Ba2Sr4Bi3O2 (I4/mmm)

The starting structure is a calculated one from the Alexandria database (agm004489643).

Method
Our DFT code relaxed the cell in r2SCAN, with our DFT code's soft PAW datasets, plane waves to 500 eV, Gaussian smearing of 0.1 eV. That geometry also served for the hybrid HSE06 (our DFT code). A copy was also relaxed with PBEsol (our DFT code) and the machine-learned potential MACE-MPA-0.

Computing times, on virtual CPUs of a shared AMD EPYC server
Method | k-points | One run
r2SCAN (our DFT code) | 6×6×6 | 1.8 min on 1 CPU
r2SCAN (VASP) | 6×6×6 | not given
PBEsol (our DFT code) | 6×6×6 | 58 s on 1 CPU
SCAN+rVV10 (VASP) | 6×6×6 | not given
r2SCAN (our DFT code, second run) | 6×6×6 | 83 s on 1 CPU
HSE06 (our DFT code) | 6×6×6 | 2.5 min on 12 CPUs
MACE-MPA-0 | n/a | under 1 s on 1 CPU
One run is the wall time to compute the 11-atom cell from scratch, at fixed geometry with those k-points, plus any analysis of its bands, orbitals and charges, which differs between methods.

HSE06 tends to make a metal's bands too wide and its moments too large, so a GGA is often nearer to measurement. The density of states is a broadened average over interpolated bands, and can be 20% or more from the value at the Fermi level itself.

Structure
The crystal is tetragonal (I4/mmm). Its primitive cell in fractional coordinates:
a, b, c = 5.114, 5.114, 14.327 Å; α, β, γ = 100.28°, 79.72°, 90°
O 0.401 0.599 0.1981
O 0.599 0.401 0.8019
Sr 0.5825 0.9175 0.835
Sr 0.4175 0.0825 0.165
Sr 0.0825 0.4175 0.835
Sr 0.9175 0.5825 0.165
Ba 0.3086 0.6914 0.3827
Ba 0.6914 0.3086 0.6173
Bi 0 0 0
Bi 0.1719 0.8281 0.6563
Bi 0.8281 0.1719 0.3437

Properties
Property | r2SCAN | HSE06 | PBEsol | MACE-MPA-0
Formation energy (eV/atom) | −1.769 | n/a | −1.594 | −1.595
Volume per atom (Å³) | 32.96 | n/a | 31.80 | 33.62
Bulk modulus (GPa) | n/a | n/a | 37 | 29
Density of states within 0.4 eV of E_F (states/eV per atom) | 0.60 | 0.51 | 0.57 | n/a
Shear modulus (GPa) | n/a | n/a | 17 | 20
Debye temperature from elasticity (K) | n/a | n/a | 174 | 188
Highest phonon at Γ (cm⁻¹) | n/a | n/a | 301 | 301

It has no band gap in r2SCAN, and the states at the Fermi level are mainly Bi p. It has none in HSE06 either.

Stability
At 0 K, PBEsol finds no imaginary vibration at the zone centre.